Relaxed structures: Ni3Bi2S2

In Ni3Bi2S2, every Ni atom was replaced by Co or Pd. Each began in the structure of Ni3Bi2S2, and the atoms and the lattice relaxed within its symmetry.

Ni3Bi2S2 (C2/m), relaxed in PBE (VASP):
{"group": "C2/m", "cell": {"a": 11.152, "b": 8.129, "c": 8.019, "beta": 133.86}, "sites": [["Bi", "4i", 0.2374, 0, 0.2294], ["Bi", "4i", 0.2479, 0.5, 0.246], ["Ni", "4e", 0.25, 0.25, 0], ["Ni", "4g", 0, 0.2617, 0], ["Ni", "4i", 0.0153, 0, 0.2785], ["S", "8j", 0.0188, 0.2684, 0.2894]]}

Pd3Bi2S2 (C2/m), relaxed in PBE (VASP):
{"group": "C2/m", "cell": {"a": 11.965, "b": 8.484, "c": 8.403, "beta": 134.29}, "sites": [["Bi", "4i", 0.2242, 0, 0.2208], ["Bi", "4i", 0.2469, 0.5, 0.2369], ["Pd", "4e", 0.25, 0.25, 0], ["Pd", "4g", 0, 0.2735, 0], ["Pd", "4i", 0.0264, 0, 0.3023], ["S", "8j", 0.0226, 0.277, 0.3017]]}

Pd3Bi2S2 (C2/m), held on the lattice of Ni3Bi2S2, relaxed in PBE (VASP):
{"group": "C2/m", "cell": {"a": 11.156, "b": 8.122, "c": 8.022, "beta": 133.85}, "sites": [["Bi", "4i", 0.2387, 0.5, 0.7415], ["Bi", "4i", 0.2437, 0.5, 0.245], ["Pd", "4e", 0.25, 0.25, 0], ["Pd", "4g", 0, 0.2572, 0], ["Pd", "4i", 0.0251, 0, 0.2919], ["S", "8j", 0.0347, 0.2864, 0.3219]]}
